Computed properties of PbGe2SSeTe (I4mm)

PbGe2SSeTe was derived from Pb3SSeTe (I4mm; itself made from PbS by substitution) by replacing 66.7% of the Pb by Sn in an ordered pattern, then replacing Sn by Ge.

r2SCAN: meta-GGA DFT (our DFT code), gave the structure
HSE06: hybrid DFT (VASP), at the r2SCAN geometry
PBEsol: plane-wave DFT (our DFT code), relaxed for itself

Computing times, on virtual CPUs of a shared AMD EPYC server
Method | k-points | One run
r2SCAN (our DFT code) | 8×8×8 | 77 s on 1 CPU
PBEsol (our DFT code) | 8×8×8 | 50 s on 1 CPU
revTPSS (VASP) | 8×8×8 | not given
HSE06 (VASP) | 5×5×5 | not given
r2SCANh+SOC (our DFT code) | 4×4×4 | 3.9 min on 8 CPUs
One run is the wall time to compute the 6-atom cell from scratch, at fixed geometry with those k-points, plus any analysis of its bands, orbitals and charges, which differs between methods. Semilocal runs correct the energies, forces and stresses of r2SCANh+SOC (our DFT code) for a coarse k-mesh, and a single run's time leaves them out.

A machine-learned potential finds that this structure, once disturbed, distorts and gains at least 16 meV per atom. Spin-orbit coupling is left out of the properties listed below, though the crystal holds Pb and Te. The formation energy's elemental references include the S8 molecule.

data_PbGe2SSeTe
_symmetry_space_group_name_H-M 'I4mm'
_symmetry_Int_Tables_number 107
_cell_length_a 4.148
_cell_length_b 4.148
_cell_length_c 18.222
_cell_angle_alpha 90
_cell_angle_beta 90
_cell_angle_gamma 90
loop_
_atom_site_label
_atom_site_fract_x
_atom_site_fract_y
_atom_site_fract_z
S1 0 0 0.8125
Se1 0 0 0.5003
Te1 0 0 0.1569
Ge1 0 0 0.0078
Ge2 0 0 0.6799
Pb1 0 0 0.3426

Method | Band gap (eV) | Formation energy (eV/atom) | Volume per atom (Å³) | Harmonic-mean electron mass (m_e)
r2SCAN | 0.63 | −0.258 | 26.13 | 0.196
HSE06 | 0.84 | n/a | n/a | n/a
PBEsol | 0.35 | −0.267 | 24.88 | 0.203

In r2SCAN the gap is indirect; the conduction edge is mainly Ge p and Pb p. GAM in the program VASP disagrees on the harmonic-mean electron mass, giving 0.476 m_e.

The polar vibrations of monochalcogenides of Ge, Sn or Pb are sensitive to the pseudopotential, the basis and, with a narrow gap or none, the k-mesh. Under one functional, two programs can differ on them by tens of cm⁻¹, and even on whether the cell is stable, so a difference between methods needn't come from the functional. At 0 K, r2SCAN finds it unstable, with imaginary vibration at the zone centre (down to 115i cm⁻¹).